Crystal record: ZrSn2PtSe8 (P2/m)

The starting structure is that of PtSe2 (P-3m1), with 1/2 of the Pt replaced by Sn and 1/4 of the Pt replaced by Zr in one ordered arrangement.

VASP relaxed the cell in r2SCAN+D3(BJ), with PBE PAW potentials (Se, Zr_sv, Sn_d, Pt), a 450 eV cutoff, Gaussian smearing of 0.02 eV. A copy was also relaxed with PBE+D3(BJ) (VASP) and the machine-learned potential PET-MAD-S 1.6+D3(BJ).

Computing times, on virtual CPUs of a shared server
Method | k-points | One run
r2SCAN+D3(BJ) (VASP) | 4×3×4 | not given
r2SCAN+D3(BJ) (GPAW) | 4×3×4 | 10 min on 8 CPUs
PBE+D3(BJ) (VASP) | 4×3×4 | not given
LAK (VASP) | 4×3×4 | not given
PET-MAD-S 1.6+D3(BJ) | n/a | under 1 s on 1 CPU
One run is the wall time to compute the 12-atom cell from scratch, at fixed geometry with those k-points, plus any analysis of its bands, orbitals and charges, which differs between methods.

Spin-orbit coupling is left out of the properties listed below, though the crystal holds Pt.

data_ZrSn2PtSe8
_symmetry_space_group_name_H-M 'P2/m'
_symmetry_Int_Tables_number 10
_cell_length_a 6.182
_cell_length_b 7.481
_cell_length_c 6.595
_cell_angle_alpha 90
_cell_angle_beta 90.54
_cell_angle_gamma 90
loop_
_atom_site_label
_atom_site_fract_x
_atom_site_fract_y
_atom_site_fract_z
Se1 0.2587 0 0.6677
Se2 0.2455 0.266 0.1629
Se3 0.2381 0.5 0.6949
Zr1 0 0 0
Sn1 0 0.2516 0.5
Pt1 0 0.5 0

Property | Method and value
Band gap (eV) | r2SCAN+D3(BJ) gives 0.49, PBE+D3(BJ) gives 0.00
Formation energy (eV/atom) | r2SCAN+D3(BJ) gives −0.674, PBE+D3(BJ) gives −0.552, PET-MAD-S 1.6+D3(BJ) gives −0.682
Volume per atom (Å³) | r2SCAN+D3(BJ) gives 25.42, PBE+D3(BJ) gives 24.51, PET-MAD-S 1.6+D3(BJ) gives 25.16
Bulk modulus (GPa) | PBE+D3(BJ) gives 34, PET-MAD-S 1.6+D3(BJ) gives 34

In r2SCAN+D3(BJ) the gap is indirect; the valence edge is mainly Se p; the conduction edge is mainly Se p, Sn s and Zr d.

At 0 K, PBE+D3(BJ) finds it unstable, with imaginary vibration at the zone centre (down to 91i cm⁻¹).